Relaxed structures from a DFT study of O on P's site in InP (F-43m)

They can include metastable forms and reference structures, such as a clean host or a free molecule. Learned potentials proposed many of the starting structures, and made any amorphous part.

A periodic cell (In27OP26, charge +1), relaxed in r2SCAN+rVV10:
54
Lattice="-8.8286 0 8.8286 0 8.8286 8.8286 -8.8286 8.8286 0" pbc="T T T"
P -4.417 4.41 4.407
P -7.361 7.395 4.371
P -10.263 10.293 4.379
In -2.941 2.953 5.884
In -11.769 5.895 5.883
In -5.876 5.89 5.884
In -8.823 8.833 5.894
In -2.938 8.818 5.885
P -7.359 4.376 7.392
P -10.299 7.358 7.356
P -4.419 7.363 7.363
P -13.276 10.295 7.392
P -7.351 10.3 7.358
P -10.289 13.237 7.361
In -8.828 5.894 8.827
In -2.939 5.891 8.818
In -11.764 8.832 8.83
In -5.891 8.837 8.838
In -8.819 11.766 8.834
In -5.882 14.704 8.826
In -17.534 8.948 8.949
In -14.812 11.668 8.931
P -10.264 4.377 10.295
P -13.285 7.396 10.294
P -7.353 7.351 10.3
O -16.181 10.28 10.299
P -10.297 10.299 10.301
P -4.411 10.301 10.296
P -13.272 13.206 10.303
P -7.353 13.239 10.3
P -10.254 16.224 10.303
In -14.829 8.945 11.654
In -17.558 11.673 11.676
In -11.77 5.893 11.777
In -5.881 5.892 11.772
In -8.816 8.839 11.761
In -2.948 8.832 11.765
In -11.762 11.774 11.772
In -5.89 11.765 11.764
In -8.827 14.705 11.768
P -10.289 7.364 13.233
P -13.278 10.303 13.204
P -7.356 10.3 13.244
P -16.18 13.208 13.211
P -10.302 13.246 13.243
P -13.238 16.185 13.242
In -8.834 5.896 14.715
In -5.884 8.83 14.704
In -14.711 11.775 14.719
In -8.83 11.777 14.705
P -10.256 10.304 16.226
P -13.237 13.246 16.179
P -16.176 16.225 16.23
In -11.778 11.776 17.652

A periodic cell (In27OP26, charge -1), relaxed in r2SCAN+rVV10:
54
Lattice="-8.8286 0 8.8286 0 8.8286 8.8286 -8.8286 8.8286 0" pbc="T T T"
In -11.773 8.825 2.949
P -4.415 4.417 4.408
P -7.349 7.39 4.373
P -10.277 10.317 4.373
In -8.825 2.953 5.912
In -5.903 5.892 5.875
In -14.708 8.826 5.89
In -8.847 8.827 5.864
In -11.773 11.76 5.878
P -4.417 7.361 7.348
P -7.361 10.3 7.338
P -7.309 4.364 7.4
P -10.292 7.337 7.358
P -13.278 10.32 7.377
P -10.305 13.246 7.35
In -11.739 2.953 8.825
In -8.828 5.841 8.825
In -2.947 5.893 8.834
In -11.786 8.829 8.802
In -5.894 8.834 8.824
In -8.832 11.776 8.819
In -17.501 8.962 8.99
In -14.877 11.563 8.988
P -13.299 13.196 10.242
P -10.254 4.365 10.344
P -7.364 7.346 10.292
P -13.277 7.392 10.299
O -16.186 10.233 10.3
P -10.313 10.301 10.291
P -4.41 10.303 10.291
P -7.361 13.254 10.291
P -10.278 16.223 10.279
In -14.874 8.96 11.603
In -17.499 11.564 11.604
In -11.78 5.895 11.748
In -8.833 8.834 11.762
In -11.81 11.784 11.753
In -5.891 11.778 11.763
In -14.729 14.671 11.757
In -8.847 14.731 11.77
P -10.306 7.359 13.238
P -13.287 10.271 13.191
P -7.36 10.3 13.243
P -16.243 13.195 13.185
P -10.305 13.224 13.237
P -13.263 16.165 13.225
In -8.819 5.893 14.711
In -11.776 8.852 14.706
In -14.726 11.782 14.668
In -11.777 14.712 14.704
P -10.259 10.269 16.221
P -13.244 13.222 16.174
P -16.207 16.224 16.211
In -14.711 14.729 17.633

A periodic cell (In27OP26, charge -3), relaxed in r2SCAN+rVV10:
54
Lattice="-8.8286 0 8.8286 0 8.8286 8.8286 -8.8286 8.8286 0" pbc="T T T"
In -8.619 11.198 2.73
In -5.891 2.955 2.936
In -8.855 5.929 2.962
P -4.415 4.435 4.401
P -7.34 7.405 4.369
P -10.308 10.218 4.417
In -2.855 2.983 5.791
In -5.936 5.893 5.866
In -8.857 8.753 5.907
P -13.095 10.263 7.215
P -4.416 7.341 7.345
P -10.287 13.266 7.349
P -7.337 4.333 7.4
P -10.298 7.275 7.431
P -7.375 10.283 7.351
In -14.602 11.611 8.721
In -11.743 2.976 8.846
In -5.887 8.822 8.821
In -8.828 11.785 8.826
In -8.852 5.765 8.909
In -14.742 6.038 8.857
In -11.819 8.791 8.864
In -11.757 14.732 8.859
In -8.664 0.557 9.199
O -15.294 9.748 9.407
P -7.359 7.324 10.302
P -10.297 10.294 10.301
P -4.416 10.281 10.312
P -13.274 13.17 10.279
P -7.367 13.269 10.305
P -10.258 16.242 10.272
P -10.246 4.295 10.441
P -13.352 7.505 10.414
In -15.102 9.381 11.61
In -11.804 5.934 11.694
In -8.841 8.809 11.786
In -11.776 11.76 11.808
In -14.788 14.604 11.793
In -11.799 17.585 11.793
P -13.267 10.299 13.24
P -7.355 10.293 13.246
P -16.315 13.132 13.187
P -13.306 16.104 13.246
P -10.313 7.334 13.252
P -10.307 13.255 13.258
In -11.764 8.866 14.691
In -14.73 11.809 14.686
In -8.864 11.755 14.727
In -17.58 14.766 14.739
In -11.808 14.692 14.758
In -14.741 17.623 14.76
P -10.306 10.289 16.208
P -13.304 13.264 16.251
P -16.293 16.336 16.292

A periodic cell (In27OP26, charge -2, atomic moments summing to 0.6 μB), relaxed in r2SCAN+rVV10:
54
Lattice="-8.8286 0 8.8286 0 8.8286 8.8286 -8.8286 8.8286 0" pbc="T T T"
P -4.413 4.409 4.413
P -7.37 7.357 4.389
P -10.259 10.318 4.361
In -5.913 5.903 5.862
In -8.837 8.804 5.855
In -11.773 11.748 5.881
P -7.374 4.396 7.346
P -10.323 7.341 7.33
P -4.409 7.346 7.341
P -7.37 10.281 7.347
P -10.305 13.241 7.349
P -13.292 10.317 7.397
In -8.851 5.872 8.804
In -11.796 8.804 8.818
In -5.886 8.813 8.814
In -8.828 11.779 8.825
In -11.754 14.737 8.847
In -5.997 2.945 8.921
In -17.252 8.974 9.225
P -10.309 4.396 10.28
P -7.364 7.334 10.29
P -13.264 7.359 10.285
P -10.305 10.282 10.285
P -4.418 10.281 10.3
O -16.206 10.81 10.281
P -13.249 13.226 10.298
P -7.36 13.257 10.293
P -10.271 16.201 10.295
In -15.113 8.942 11.37
In -8.735 2.949 11.658
In -11.793 5.904 11.743
In -8.838 8.813 11.77
In -11.845 11.695 11.786
In -5.894 11.781 11.76
In -14.708 14.702 11.775
In -8.877 14.698 11.805
In -11.754 17.635 11.765
P -13.386 10.143 13.093
P -10.313 7.346 13.246
P -7.351 10.281 13.238
P -10.321 13.142 13.25
P -16.183 13.226 13.234
P -13.232 16.169 13.25
In -14.696 11.693 14.635
In -11.78 8.896 14.703
In -11.779 14.649 14.702
In -17.636 14.736 14.728
In -14.715 17.633 14.73
In -8.861 11.692 14.773
P -13.232 13.142 16.159
P -16.185 16.197 16.209
P -10.166 10.139 16.316
In -11.711 11.691 17.619
In -14.675 14.697 17.606

A periodic cell (In27OP26, atomic moments summing to 0.5 μB), relaxed in r2SCAN+rVV10:
54
Lattice="-8.8286 0 8.8286 0 8.8286 8.8286 -8.8286 8.8286 0" pbc="T T T"
In -11.767 8.83 2.942
P -4.415 4.413 4.407
P -7.352 7.397 4.37
P -10.264 10.31 4.373
In -2.94 2.944 5.878
In -8.825 2.952 5.895
In -11.769 5.89 5.88
In -5.887 5.894 5.876
In -14.704 8.83 5.883
In -8.834 8.831 5.877
P -7.353 10.3 7.344
P -7.329 4.374 7.395
P -10.293 7.349 7.357
P -4.415 7.362 7.354
P -13.272 10.311 7.385
P -10.296 13.241 7.354
In -11.759 2.95 8.826
In -8.825 5.87 8.825
In -2.941 5.891 8.824
In -11.773 8.831 8.818
In -5.891 8.837 8.829
In -8.823 11.769 8.824
In -17.514 8.957 8.963
In -14.846 11.614 8.96
P -10.257 4.371 10.318
P -7.355 7.35 10.296
P -13.279 7.396 10.299
O -16.178 10.265 10.3
P -10.302 10.3 10.296
P -4.41 10.301 10.296
P -13.283 13.201 10.272
P -7.358 13.247 10.294
P -10.261 16.226 10.287
In -14.852 8.96 11.625
In -17.518 11.617 11.632
In -11.773 5.892 11.764
In -8.822 8.836 11.762
In -11.782 11.781 11.763
In -5.891 11.772 11.763
In -14.714 14.699 11.765
In -8.835 14.722 11.769
P -10.296 7.361 13.236
P -13.281 10.29 13.197
P -7.357 10.299 13.245
P -16.207 13.203 13.196
P -10.299 13.237 13.24
P -13.244 16.178 13.233
In -8.825 5.894 14.712
In -11.769 8.835 14.708
In -14.715 11.783 14.694
P -10.256 10.287 16.222
P -13.238 13.238 16.18
P -16.189 16.226 16.218
In -14.711 14.72 17.646

A periodic cell (In64OP63, charge +1), relaxed in r2SCAN+rVV10:
128
Lattice="-11.7714 0 11.7714 0 11.7714 11.7714 -11.7714 11.7714 0" pbc="T T T"
In -5.888 5.885 0.005
In -2.922 5.865 2.95
In -5.91 8.852 2.947
P -4.415 4.408 4.41
P -7.363 7.356 4.41
P -10.31 10.351 4.36
P -13.194 13.231 4.365
In -5.887 0.004 5.884
In -2.923 2.948 5.865
In -11.767 5.885 5.884
In -5.885 5.888 5.888
In -0.008 5.865 5.865
In -14.714 8.829 5.885
In -2.945 8.828 5.888
In -8.825 8.852 5.862
In -11.773 11.769 5.895
In -5.91 11.765 5.863
In -8.826 14.716 5.896
P -7.363 4.408 7.358
P -10.294 7.357 7.356
P -4.415 7.356 7.358
P -13.244 10.299 7.357
P -7.363 10.303 7.358
P -16.186 13.248 7.358
P -10.3 13.241 7.357
P -13.239 16.179 7.358
In -5.908 2.947 8.85
In -14.716 5.887 8.828
In -2.945 5.888 8.828
In -17.658 8.829 8.829
In -11.768 8.83 8.829
In -5.885 8.827 8.827
In -14.714 11.775 8.83
In -8.832 11.774 8.836
In -11.77 14.711 8.834
In -5.888 14.71 8.83
In -8.834 17.656 8.831
In -8.823 5.865 8.85
In -0.005 8.852 8.852
In -2.92 11.766 8.852
P -10.311 4.362 10.35
P -13.245 7.356 10.299
P -7.363 7.357 10.306
P -16.187 10.299 10.3
P -10.302 10.299 10.302
P -4.415 10.304 10.306
P -13.242 13.24 10.302
P -7.359 13.243 10.302
P -16.187 16.179 10.305
P -10.3 16.182 10.302
P -13.238 19.129 10.305
P -19.179 13.231 10.351
In -11.775 5.895 11.769
In -5.908 5.864 11.765
In -14.715 8.83 11.776
In -8.833 8.834 11.775
In -2.92 8.852 11.767
In -17.649 11.769 11.77
In -11.771 11.773 11.773
In -5.893 11.774 11.774
In -14.71 14.711 11.774
In -8.832 14.712 11.774
In -2.954 14.717 11.767
In -11.77 17.651 11.773
In -8.827 20.59 11.769
In -23.426 11.888 11.889
In -20.705 14.608 11.875
P -13.194 4.362 13.232
P -10.301 7.354 13.243
P -13.242 10.299 13.242
P -7.359 10.3 13.245
P -19.183 10.352 13.234
O -22.07 13.222 13.241
P -16.187 13.241 13.244
P -10.301 13.24 13.243
P -4.414 13.242 13.242
P -13.242 16.182 13.244
P -7.36 16.182 13.242
P -16.185 19.128 13.236
P -10.3 19.127 13.243
P -16.187 7.356 13.25
P -19.179 16.133 13.254
P -13.189 22.123 13.253
In -20.717 11.887 14.598
In -23.442 14.611 14.614
In -8.826 5.894 14.716
In -11.769 8.835 14.711
In -5.887 8.83 14.71
In -14.708 11.774 14.712
In -8.83 11.773 14.713
In -2.953 11.769 14.715
In -17.648 14.716 14.718
In -11.77 14.712 14.712
In -5.892 14.712 14.712
In -14.713 17.656 14.709
In -8.832 17.651 14.712
In -11.774 20.59 14.716
P -19.182 13.251 16.133
P -22.061 16.135 16.138
P -13.238 7.357 16.181
P -16.186 10.303 16.181
P -10.299 10.3 16.185
P -13.242 13.243 16.184
P -7.359 13.241 16.185
P -16.186 16.186 16.187
P -10.301 16.182 16.184
P -19.128 19.127 16.187
P -13.244 19.127 16.186
P -16.185 22.07 16.186
In -8.833 8.83 17.657
In -11.769 11.774 17.651
In -14.714 14.71 17.655
In -8.832 14.711 17.652
In -17.658 17.658 17.657
P -13.238 10.304 19.129
P -16.186 13.235 19.129
P -10.301 13.242 19.13
P -19.128 16.186 19.13
P -13.245 16.186 19.127
P -22.078 19.128 19.13
P -16.187 19.129 19.128
P -19.128 22.07 19.129
In -8.828 11.768 20.591
In -11.776 14.717 20.59
P -13.19 13.252 22.125
P -16.188 16.186 22.07
P -19.129 19.127 22.071
P -22.062 22.123 22.126

A periodic cell (In64OP63, charge -1), relaxed in r2SCAN+rVV10:
128
Lattice="-11.7714 0 11.7714 0 11.7714 11.7714 -11.7714 11.7714 0" pbc="T T T"
In -5.879 2.938 2.942
In -11.779 8.841 2.947
In -14.701 11.765 2.951
P -4.41 4.409 4.415
P -7.36 7.359 4.411
P -10.294 10.336 4.373
P -13.204 13.25 4.372
In -8.83 2.938 5.893
In -11.77 5.884 5.893
In -5.888 5.885 5.883
In -8.841 8.85 5.86
In -17.654 11.767 5.89
In -11.782 11.766 5.867
In -14.692 14.696 5.861
P -10.303 13.239 7.343
P -7.356 4.409 7.361
P -10.29 7.353 7.359
P -4.416 7.359 7.356
P -13.241 10.291 7.356
P -7.362 10.299 7.352
P -16.187 13.248 7.356
P -13.246 16.181 7.351
In -2.944 5.885 8.828
In -11.773 8.816 8.828
In -5.889 8.831 8.83
In -20.593 11.765 8.845
In -14.721 11.767 8.821
In -8.837 11.773 8.82
In -11.773 14.71 8.818
In -5.884 14.711 8.825
In -11.768 2.942 8.859
In -8.84 5.856 8.853
In -17.682 14.696 8.852
P -13.235 7.339 10.307
P -7.359 7.349 10.301
P -16.185 10.292 10.3
P -10.301 10.293 10.299
P -4.411 10.299 10.303
P -13.246 13.238 10.296
P -7.359 13.236 10.299
P -19.171 13.25 10.34
P -16.192 16.181 10.297
P -10.304 16.182 10.297
P -13.243 19.131 10.301
P -10.272 4.357 10.351
In -14.685 2.941 11.775
In -11.77 5.845 11.772
In -17.65 5.884 11.773
In -20.596 8.841 11.763
In -14.714 8.816 11.769
In -8.834 8.817 11.774
In -17.674 11.766 11.76
In -11.774 11.768 11.768
In -5.881 11.773 11.777
In -14.723 14.71 11.769
In -8.829 14.714 11.769
In -17.684 17.627 11.782
In -11.77 17.663 11.772
In -14.691 20.622 11.784
In -23.383 11.907 11.934
In -20.765 14.516 11.941
P -10.301 7.337 13.242
P -19.168 10.336 13.247
P -13.244 10.293 13.242
P -7.359 10.293 13.242
O -22.068 13.175 13.249
P -16.198 13.24 13.239
P -10.301 13.239 13.242
P -4.404 13.239 13.244
P -19.181 16.13 13.217
P -13.245 16.182 13.239
P -7.357 16.182 13.244
P -16.191 19.125 13.231
P -10.301 19.137 13.241
P -13.205 22.109 13.235
P -13.192 4.357 13.27
P -16.184 7.353 13.253
In -23.376 14.517 14.548
In -20.756 11.905 14.556
In -14.69 5.856 14.702
In -11.768 8.817 14.709
In -17.683 8.851 14.7
In -14.721 11.773 14.706
In -8.828 11.768 14.715
In -17.686 14.715 14.709
In -11.773 14.714 14.714
In -20.604 17.62 14.712
In -14.724 17.656 14.71
In -8.832 17.662 14.71
In -17.66 20.588 14.714
P -19.174 13.22 16.138
P -22.099 16.13 16.134
P -13.242 7.349 16.184
P -16.19 10.299 16.18
P -10.301 10.294 16.185
P -13.243 13.237 16.184
P -7.356 13.238 16.187
P -16.191 16.173 16.18
P -10.298 16.182 16.186
P -19.137 19.112 16.178
P -13.243 19.119 16.184
P -16.188 22.063 16.184
In -17.682 11.779 17.632
In -20.605 14.714 17.626
In -23.533 17.627 17.631
In -14.713 8.831 17.654
In -11.766 11.773 17.663
In -14.716 14.711 17.659
In -17.662 17.648 17.652
In -20.601 20.588 17.656
In -14.716 20.593 17.656
P -13.24 10.299 19.132
P -16.186 13.231 19.128
P -10.299 13.239 19.141
P -19.135 16.173 19.122
P -13.237 16.172 19.134
P -22.084 19.125 19.125
P -16.186 19.116 19.128
P -19.132 22.064 19.128
In -14.691 11.78 20.624
In -14.711 17.647 20.603
In -20.604 17.656 20.59
In -23.532 20.622 20.624
In -17.658 20.594 20.598
P -13.196 13.217 22.119
P -16.18 16.172 22.077
P -19.13 19.119 22.071
P -22.082 22.109 22.111

A periodic cell (In64OP63, atomic moments summing to 0.5 μB), relaxed in r2SCAN+rVV10:
128
Lattice="-11.7714 0 11.7714 0 11.7714 11.7714 -11.7714 11.7714 0" pbc="T T T"
In -5.884 5.886 0.003
In -2.921 5.863 2.94
In -11.778 8.833 2.946
In -14.712 11.77 2.947
P -4.413 4.41 4.412
P -7.362 7.36 4.41
P -10.302 10.347 4.366
P -13.199 13.244 4.368
In -5.885 0.001 5.887
In -11.77 5.886 5.888
In -5.887 5.889 5.885
In -8.835 8.854 5.861
In -11.779 11.769 5.88
In -14.693 14.709 5.862
P -10.302 13.242 7.349
P -7.359 4.41 7.359
P -10.293 7.357 7.357
P -4.415 7.359 7.356
P -13.243 10.297 7.356
P -7.363 10.304 7.354
P -16.187 13.249 7.356
P -13.242 16.182 7.353
In -11.772 2.947 8.839
In -14.714 5.883 8.83
In -2.944 5.888 8.827
In -17.658 8.828 8.828
In -11.771 8.825 8.829
In -5.887 8.831 8.828
In -20.595 11.769 8.832
In -14.717 11.773 8.826
In -8.835 11.775 8.826
In -17.68 14.709 8.85
In -11.772 14.713 8.825
In -5.886 14.713 8.828
In -8.833 17.658 8.825
In -8.832 5.863 8.851
P -10.291 4.363 10.35
P -13.24 7.35 10.303
P -7.361 7.355 10.303
P -16.186 10.297 10.301
P -10.301 10.298 10.3
P -4.413 10.303 10.304
P -19.174 13.244 10.345
P -13.244 13.242 10.299
P -7.359 13.241 10.3
P -16.189 16.182 10.301
P -10.302 16.184 10.3
P -13.241 19.132 10.303
In -14.705 2.946 11.772
In -11.773 5.872 11.77
In -5.909 5.863 11.774
In -20.598 8.832 11.766
In -14.714 8.825 11.773
In -8.833 8.827 11.774
In -17.662 11.77 11.765
In -11.773 11.772 11.77
In -5.886 11.775 11.775
In -14.718 14.713 11.772
In -8.83 14.715 11.771
In -11.771 17.659 11.772
In -14.691 20.625 11.776
In -23.403 11.903 11.912
In -20.737 14.564 11.91
P -10.301 7.347 13.242
P -19.177 10.347 13.241
P -13.243 10.298 13.243
P -7.358 10.298 13.243
O -22.066 13.209 13.247
P -16.194 13.242 13.242
P -10.301 13.242 13.243
P -4.409 13.243 13.243
P -19.179 16.135 13.234
P -13.244 16.184 13.242
P -7.359 16.184 13.244
P -16.187 19.128 13.234
P -10.302 19.134 13.242
P -13.197 22.119 13.243
P -13.193 4.362 13.252
P -16.186 7.357 13.251
In -20.74 11.903 14.574
In -23.404 14.564 14.576
In -11.769 8.827 14.71
In -5.887 8.825 14.712
In -17.683 8.854 14.709
In -14.716 11.776 14.709
In -8.83 11.772 14.714
In -17.668 14.719 14.713
In -11.772 14.715 14.714
In -5.885 14.712 14.712
In -20.6 17.645 14.715
In -14.719 17.658 14.71
In -8.832 17.659 14.711
P -19.179 13.239 16.135
P -22.081 16.135 16.136
P -13.24 7.355 16.182
P -16.189 10.303 16.181
P -10.301 10.298 16.186
P -13.242 13.241 16.185
P -7.358 13.241 16.186
P -16.189 16.181 16.184
P -10.3 16.184 16.186
P -19.132 19.122 16.183
P -13.244 19.126 16.185
P -16.186 22.069 16.184
In -11.77 5.863 17.634
In -17.682 11.775 17.632
In -20.602 14.719 17.647
In -14.715 8.831 17.656
In -8.831 8.826 17.656
In -11.768 11.775 17.658
In -14.715 14.713 17.657
In -8.831 14.712 17.659
In -17.66 17.655 17.655
In -14.716 20.599 17.657
P -13.239 10.303 19.131
P -16.187 13.236 19.128
P -10.3 13.243 19.136
P -19.131 16.181 19.126
P -13.241 16.181 19.131
P -22.08 19.128 19.128
P -16.186 19.124 19.129
P -19.13 22.069 19.129
In -14.692 11.775 20.623
In -23.539 20.625 20.624
P -13.193 13.237 22.121
P -16.184 16.181 22.074
P -19.13 19.126 22.071
P -22.071 22.118 22.118

A periodic cell (In27OP26, charge +1), relaxed in HSE06:
54
Lattice="-8.8286 0 8.8286 0 8.8286 8.8286 -8.8286 8.8286 0" pbc="T T T"
In -2.942 5.892 2.954
P -4.417 4.409 4.409
P -7.367 7.393 4.375
P -10.263 10.288 4.38
In -2.941 2.958 5.885
In -11.769 5.893 5.883
In -5.872 5.892 5.884
In -0.008 5.892 5.885
In -8.826 8.831 5.895
In -2.941 8.821 5.885
In -5.881 11.775 5.896
P -7.365 4.379 7.388
P -10.299 7.354 7.355
P -4.417 7.363 7.363
P -13.273 10.289 7.392
P -7.354 10.298 7.357
P -10.292 13.239 7.362
In -8.827 5.898 8.826
In -2.941 5.891 8.818
In -11.758 8.832 8.828
In -5.89 8.838 8.835
In -8.821 11.769 8.832
In -2.952 11.775 8.824
In -5.885 14.706 8.827
In -17.542 8.939 8.938
In -14.807 11.676 8.921
P -10.267 4.38 10.287
P -13.279 7.394 10.287
P -7.354 7.356 10.299
O -16.18 10.274 10.299
P -10.296 10.299 10.3
P -4.411 10.299 10.299
P -13.273 13.204 10.311
P -7.354 13.239 10.299
P -10.256 16.223 10.309
In -14.82 8.934 11.662
In -17.566 11.682 11.68
In -5.882 5.897 11.771
In -8.818 8.839 11.762
In -2.949 8.83 11.768
In -11.757 11.775 11.772
In -5.889 11.768 11.765
In -8.826 14.706 11.769
P -10.29 7.365 13.237
P -13.279 10.311 13.203
P -7.354 10.3 13.242
P -16.17 13.206 13.21
P -10.298 13.246 13.245
P -13.238 16.185 13.244
In -5.884 8.832 14.704
In -8.829 11.775 14.703
P -10.258 10.309 16.224
P -13.237 13.248 16.183
P -16.172 16.222 16.225

A periodic cell (In27OP26, net moment 1 μB), relaxed in HSE06:
54
Lattice="-8.8286 0 8.8286 0 8.8286 8.8286 -8.8286 8.8286 0" pbc="T T T"
In -2.942 0.003 2.942
P -4.415 4.414 4.407
P -7.357 7.392 4.373
P -10.267 10.303 4.377
In -5.878 0.002 5.88
In -2.942 2.946 5.879
In -8.825 2.951 5.889
In -11.77 5.889 5.881
In -5.885 5.893 5.879
In -8.833 8.831 5.878
P -7.357 10.3 7.35
P -7.342 4.375 7.39
P -10.294 7.349 7.354
P -4.415 7.363 7.355
P -13.272 10.302 7.384
P -10.296 13.243 7.353
In -11.763 2.951 8.826
In -8.826 5.875 8.824
In -2.941 5.892 8.823
In -11.77 8.831 8.816
In -5.89 8.837 8.828
In -8.826 11.773 8.824
In -17.522 8.952 8.957
In -14.842 11.623 8.956
P -10.259 4.375 10.309
P -13.276 7.393 10.292
P -7.356 7.353 10.295
O -16.177 10.258 10.3
P -10.299 10.299 10.294
P -4.411 10.3 10.295
P -13.278 13.204 10.283
P -7.356 13.244 10.295
P -10.264 16.221 10.296
In -14.845 8.954 11.633
In -17.523 11.623 11.636
In -11.772 5.892 11.764
In -5.886 5.877 11.764
In -8.822 8.837 11.762
In -11.776 11.78 11.762
In -5.888 11.773 11.763
In -8.833 14.718 11.768
P -10.296 7.362 13.235
P -13.278 10.299 13.2
P -7.354 10.301 13.241
P -16.196 13.205 13.2
P -10.299 13.239 13.24
P -13.242 16.178 13.236
In -8.826 5.893 14.709
In -11.771 8.834 14.708
In -14.716 11.78 14.701
P -10.262 10.297 16.219
P -13.239 13.238 16.179
P -16.182 16.221 16.215
In -14.71 14.717 17.647

A periodic cell (In27OP26, charge -1), relaxed in HSE06:
54
Lattice="-8.8286 0 8.8286 0 8.8286 8.8286 -8.8286 8.8286 0" pbc="T T T"
In -11.771 8.827 2.946
P -4.416 4.418 4.408
P -7.354 7.387 4.375
P -10.278 10.31 4.377
In -8.827 2.95 5.905
In -2.947 2.932 5.877
In -5.904 5.891 5.876
In -14.71 8.828 5.886
In -8.846 8.827 5.866
P -4.417 7.358 7.349
P -7.365 10.298 7.343
P -10.307 13.247 7.348
P -7.325 4.368 7.393
P -10.297 7.339 7.355
P -13.277 10.31 7.377
In -11.75 2.949 8.825
In -8.829 5.852 8.823
In -2.947 5.89 8.835
In -11.784 8.828 8.805
In -5.893 8.833 8.82
In -8.835 11.778 8.817
In -17.504 8.962 8.983
In -14.876 11.571 8.985
P -10.261 4.368 10.326
P -13.276 7.387 10.296
P -7.363 7.351 10.291
O -16.185 10.229 10.3
P -10.308 10.298 10.288
P -4.417 10.299 10.294
P -13.292 13.199 10.259
P -7.362 13.247 10.291
P -10.277 16.218 10.286
In -14.87 8.96 11.608
In -17.501 11.572 11.605
In -11.778 5.892 11.749
In -8.833 8.833 11.761
In -11.801 11.78 11.755
In -5.889 11.778 11.764
In -14.726 14.683 11.758
In -8.843 14.726 11.769
P -10.306 7.359 13.237
P -13.283 10.281 13.197
P -7.36 10.299 13.238
P -16.225 13.198 13.191
P -10.304 13.227 13.236
P -13.256 16.169 13.229
In -8.819 5.891 14.708
In -11.777 8.847 14.706
In -14.726 11.779 14.679
In -11.777 14.71 14.704
P -10.267 10.278 16.216
P -13.245 13.227 16.176
P -16.199 16.218 16.208
In -14.713 14.726 17.637

A periodic cell (In27OP26, net moment 1 μB), relaxed in HSE06:
54
Lattice="-8.8286 0 8.8286 0 8.8286 8.8286 -8.8286 8.8286 0" pbc="T T T"
In -2.936 0.009 2.944
In -5.889 2.948 2.942
In -8.833 5.894 2.945
P -4.422 4.42 4.417
P -7.354 7.4 4.371
P -10.276 10.314 4.391
In -8.827 2.953 5.896
In -2.949 2.955 5.893
In -11.769 5.89 5.884
In -5.892 5.902 5.887
In -0.004 5.9 5.895
In -14.705 8.83 5.881
In -8.83 8.838 5.878
P -7.339 4.375 7.397
P -10.289 7.352 7.354
P -4.42 7.368 7.366
P -13.27 10.302 7.387
P -7.358 10.306 7.356
P -10.301 13.249 7.368
In -11.756 2.948 8.83
In -8.825 5.88 8.829
In -2.943 5.902 8.838
In -11.766 8.83 8.818
In -5.893 8.844 8.836
In -8.828 11.777 8.832
In -14.832 11.62 8.95
In -17.497 8.95 8.958
O -16.105 10.18 10.222
P -10.27 4.39 10.315
P -13.269 7.386 10.292
P -7.357 7.358 10.302
P -10.304 10.302 10.301
P -4.411 10.306 10.302
P -13.282 13.204 10.286
P -7.355 13.249 10.3
P -10.255 16.231 10.298
In -14.837 8.946 11.618
In -17.555 11.668 11.673
In -11.778 5.9 11.777
In -8.824 8.841 11.768
In -11.78 11.782 11.769
In -14.714 14.709 11.769
P -10.299 7.369 13.244
P -13.282 10.292 13.197
P -7.356 10.303 13.249
P -16.199 13.221 13.216
P -10.299 13.239 13.244
P -13.238 16.181 13.235
In -11.774 8.839 14.718
In -14.716 11.778 14.7
P -10.252 10.29 16.228
P -13.234 13.232 16.179
P -16.178 16.216 16.215
In -14.705 14.712 17.646

A periodic cell (In27OP26, charge -3), relaxed in HSE06:
54
Lattice="-8.8286 0 8.8286 0 8.8286 8.8286 -8.8286 8.8286 0" pbc="T T T"
In -8.64 11.205 2.755
In -5.888 2.954 2.934
In -8.854 5.923 2.963
P -4.408 4.439 4.396
P -7.332 7.393 4.362
P -10.318 10.218 4.429
In -2.87 2.974 5.808
In -5.934 5.89 5.865
In -8.843 8.75 5.892
P -13.109 10.253 7.228
P -4.412 7.338 7.346
P -7.367 10.285 7.34
P -10.283 13.269 7.346
P -7.341 4.337 7.398
P -10.294 7.284 7.417
In -14.611 11.615 8.727
In -11.731 2.983 8.846
In -14.735 6.036 8.847
In -5.887 8.822 8.821
In -8.823 11.783 8.823
In -8.859 5.771 8.903
In -11.82 8.772 8.867
In -11.755 14.727 8.863
In -8.674 0.577 9.215
O -15.326 9.804 9.439
P -7.357 7.321 10.3
P -10.301 10.29 10.294
P -4.405 10.284 10.307
P -13.275 13.171 10.281
P -7.361 13.273 10.299
P -10.248 16.23 10.267
P -10.244 4.304 10.439
P -13.362 7.5 10.421
In -15.113 9.398 11.62
In -11.8 5.935 11.683
In -8.84 8.807 11.782
In -11.778 11.755 11.809
In -14.782 14.608 11.799
In -11.783 17.582 11.781
P -10.309 7.325 13.247
P -13.264 10.293 13.244
P -7.352 10.288 13.247
P -16.315 13.138 13.183
P -13.297 16.115 13.242
P -10.305 13.247 13.255
In -11.757 8.861 14.689
In -14.73 11.815 14.672
In -8.866 11.75 14.729
In -17.573 14.764 14.736
In -11.805 14.69 14.751
In -14.749 17.604 14.764
P -10.308 10.285 16.209
P -13.299 13.258 16.245
P -16.305 16.329 16.302
